Computed properties of NaCrF3 (Cmcm)

This crystal was derived from NaFeF3 (Cmcm) by replacing Fe by Cr.

How was it computed?
The geometry is from PBE (VASP, 520 eV cutoff) under symmetry constraints. Single-point runs followed with PBE+U (GPAW; U = 3.3 eV on Co 3d, U = 3.7 eV on Cr 3d, U = 4.0 eV on Fe 3d). Values from the machine-learned potential PET-OMat-S follow a separate relaxation.

Computing times, on virtual CPUs of a shared server
Method | k-points | One run
PBE (VASP) | 12×12×5 | not given
PBE+U (GPAW) | 12×12×5 | 6.7 min on 8 CPUs
r2SCAN (VASP) | 12×12×5 | not given
PET-OMat-S | n/a | under 1 s on 1 CPU
One run is the wall time to compute the 10-atom cell from scratch, at fixed geometry with those k-points, plus any analysis of its bands, orbitals and charges, which differs between methods.

A machine-learned potential finds that this structure, once disturbed, distorts and gains at least 37 meV per atom. The spins were started parallel, and another order may lie lower.

Where are the atoms?
The crystal is orthorhombic (Cmcm). Its primitive cell in extended XYZ format, in Å:
10
Lattice="0 1.6354 -5.0914 0 1.6354 5.0914 7.6387 0 0" pbc="T T T"
F 1.91 1.635 -4.312
F 5.729 1.635 4.312
F 4.253 1.635 1.308
F 3.385 1.635 -1.308
F 7.205 1.635 1.308
F 0.434 1.635 -1.308
Na 1.91 1.635 2.47
Na 5.729 1.635 -2.47
Cr 3.819 0 0
Cr 0 0 0

What is known of its stability?
At 0 K, PET-OMat-S finds it unstable, with imaginary vibration at the zone centre (down to 321i cm⁻¹).

What does the calculation predict?
Property | Method and value
Band gap (eV) | PBE gives 0.00, PBE+U gives 2.39
Formation energy (eV/atom) | PBE gives −2.381
Spin moment per atom (μB) | PBE gives 0.80, PBE+U gives 0.80
Volume per atom (Å³) | PBE gives 12.72, PET-OMat-S gives 12.83

It has no band gap in PBE, and the states at the Fermi level are mainly Cr d.

What has been measured?
A sample of this composition has been made, with a cell that fits P-1 (“The Jahn-Teller active fluoroperovskites ACrF3 A=Na+,K+: thermo- and magneto optical correlations as function of the A-site”, 2020).